Relaxed structures: Cs2RbBiF6

Biaxial strain was applied to Cs2RbBiF6 in the (001) plane. Positive strain is tensile. The atoms and the rest of the lattice relaxed, so that the only stress is the imposed one.

Cs2RbBiF6 (Fm-3m), unstable to distortion according to a learned potential, relaxed in r2SCAN (VASP):
{"group": "Fm-3m", "cell": {"a": 9.81}, "sites": [["Bi", "4a", 0, 0, 0], ["Cs", "8c", 0.25, 0.25, 0.25], ["F", "24e", 0, 0, 0.23], ["Rb", "4b", 0, 0, 0.5]]}

Cs2RbBiF6 (Fm-3m), -0.8% biaxial strain in the (001) plane, relaxed in r2SCAN (VASP):
{"group": "I4/mmm", "cell": {"a": 6.881, "c": 9.835}, "sites": [["Bi", "2a", 0, 0, 0], ["Cs", "4d", 0, 0.5, 0.25], ["F", "4e", 0, 0, 0.2298], ["F", "8h", 0.231, 0.231, 0], ["Rb", "2b", 0, 0, 0.5]]}

Cs2RbBiF6 (Fm-3m), -0.8% biaxial strain in the (001) plane, relaxed in PBE (GPAW):
{"group": "I4/mmm", "cell": {"a": 6.999, "c": 10.008}, "sites": [["Bi", "2a", 0, 0, 0], ["Cs", "4d", 0, 0.5, 0.25], ["F", "4e", 0, 0, 0.228], ["F", "8h", 0.2294, 0.2294, 0], ["Rb", "2b", 0, 0, 0.5]]}

Cs2RbBiF6 (Fm-3m), +0.8% biaxial strain in the (001) plane, relaxed in r2SCAN (VASP):
{"group": "I4/mmm", "cell": {"a": 6.992, "c": 9.785}, "sites": [["Bi", "2a", 0, 0, 0], ["Cs", "4d", 0, 0.5, 0.25], ["F", "4e", 0, 0, 0.2303], ["F", "8h", 0.229, 0.229, 0], ["Rb", "2b", 0, 0, 0.5]]}

Cs2RbBiF6 (Fm-3m), +0.8% biaxial strain in the (001) plane, relaxed in PBE (GPAW):
{"group": "I4/mmm", "cell": {"a": 7.112, "c": 9.947}, "sites": [["Bi", "2a", 0, 0, 0], ["Cs", "4d", 0, 0.5, 0.25], ["F", "4e", 0, 0, 0.2287], ["F", "8h", 0.2272, 0.2272, 0], ["Rb", "2b", 0, 0, 0.5]]}

Cs2RbBiF6 (Fm-3m), +1.6% biaxial strain in the (001) plane, relaxed in r2SCAN (VASP):
{"group": "I4/mmm", "cell": {"a": 7.047, "c": 9.763}, "sites": [["Bi", "2a", 0, 0, 0], ["Cs", "4d", 0, 0.5, 0.25], ["F", "4e", 0, 0, 0.2305], ["F", "8h", 0.2279, 0.2279, 0], ["Rb", "2b", 0, 0, 0.5]]}

Cs2RbBiF6 (Fm-3m), +1.6% biaxial strain in the (001) plane, relaxed in PBE (GPAW):
{"group": "I4/mmm", "cell": {"a": 7.168, "c": 9.921}, "sites": [["Bi", "2a", 0, 0, 0], ["Cs", "4d", 0, 0.5, 0.25], ["F", "4e", 0, 0, 0.229], ["F", "8h", 0.2261, 0.2261, 0], ["Rb", "2b", 0, 0, 0.5]]}

Cs2RbBiF6 (Fm-3m), +1.6% biaxial strain in the (001) plane, other dimensions held, relaxed in r2SCAN (VASP):
{"group": "I4/mmm", "cell": {"a": 7.047, "c": 9.809}, "sites": [["Bi", "2a", 0, 0, 0], ["Cs", "4d", 0, 0.5, 0.25], ["F", "4e", 0, 0, 0.2299], ["F", "8h", 0.2279, 0.2279, 0], ["Rb", "2b", 0, 0, 0.5]]}

Cs2RbBiF6 (Fm-3m), +1.6% biaxial strain in the (001) plane, other dimensions held, relaxed in PBE (GPAW):
{"group": "I4/mmm", "cell": {"a": 7.168, "c": 9.978}, "sites": [["Bi", "2a", 0, 0, 0], ["Cs", "4d", 0, 0.5, 0.25], ["F", "4e", 0, 0, 0.2282], ["F", "8h", 0.226, 0.226, 0], ["Rb", "2b", 0, 0, 0.5]]}
